Relaxed structures: GaN

Biaxial strain was applied to GaN in the (0001) plane. Positive strain is tensile. The atoms and the rest of the lattice relaxed, so that the only stress is the imposed one.

GaN (P63mc), relaxed in PBEsol+D3 (GPAW):
{"group": "P6_3mc", "cell": {"a": 3.212, "c": 5.235}, "sites": [["Ga", "2b", "1/3", "2/3", 0.9993], ["N", "2b", "1/3", "2/3", 0.3757]]}

GaN (P63mc), -0.75% biaxial strain in the (0001) plane, relaxed in PBEsol (VASP):
{"group": "P6_3mc", "cell": {"a": 3.158, "c": 5.202}, "sites": [["Ga", "2b", "1/3", "2/3", 0.0002], ["N", "2b", "1/3", "2/3", 0.3748]]}

GaN (P63mc), -0.75% biaxial strain in the (0001) plane, relaxed in PBEsol+D3 (GPAW):
{"group": "P6_3mc", "cell": {"a": 3.188, "c": 5.259}, "sites": [["Ga", "2b", "1/3", "2/3", 0.0005], ["N", "2b", "1/3", "2/3", 0.3745]]}

GaN (P63mc), -1.5% biaxial strain in the (0001) plane, relaxed in PBEsol (VASP):
{"group": "P6_3mc", "cell": {"a": 3.134, "c": 5.221}, "sites": [["Ga", "2b", "1/3", "2/3", 0.0011], ["N", "2b", "1/3", "2/3", 0.3739]]}

GaN (P63mc), -1.5% biaxial strain in the (0001) plane, relaxed in PBEsol+D3 (GPAW):
{"group": "P6_3mc", "cell": {"a": 3.164, "c": 5.282}, "sites": [["Ga", "2b", "1/3", "2/3", 0.0016], ["N", "2b", "1/3", "2/3", 0.3734]]}

GaN (P63mc), -2.25% biaxial strain in the (0001) plane, relaxed in PBEsol (VASP):
{"group": "P6_3mc", "cell": {"a": 3.11, "c": 5.24}, "sites": [["Ga", "2b", "1/3", "2/3", 0.0022], ["N", "2b", "1/3", "2/3", 0.3728]]}

GaN (P63mc), -2.25% biaxial strain in the (0001) plane, relaxed in PBEsol+D3 (GPAW):
{"group": "P6_3mc", "cell": {"a": 3.14, "c": 5.307}, "sites": [["Ga", "2b", "1/3", "2/3", 0.0028], ["N", "2b", "1/3", "2/3", 0.3722]]}

GaN (P63mc), -2.25% biaxial strain in the (0001) plane, other dimensions held, relaxed in PBEsol (VASP):
{"group": "P6_3mc", "cell": {"a": 3.11, "c": 5.184}, "sites": [["Ga", "2b", "1/3", "2/3", 0.0014], ["N", "2b", "1/3", "2/3", 0.3736]]}

GaN (P63mc), -2.25% biaxial strain in the (0001) plane, other dimensions held, relaxed in PBEsol+D3 (GPAW):
{"group": "P6_3mc", "cell": {"a": 3.14, "c": 5.235}, "sites": [["Ga", "2b", "1/3", "2/3", 0.0017], ["N", "2b", "1/3", "2/3", 0.3733]]}
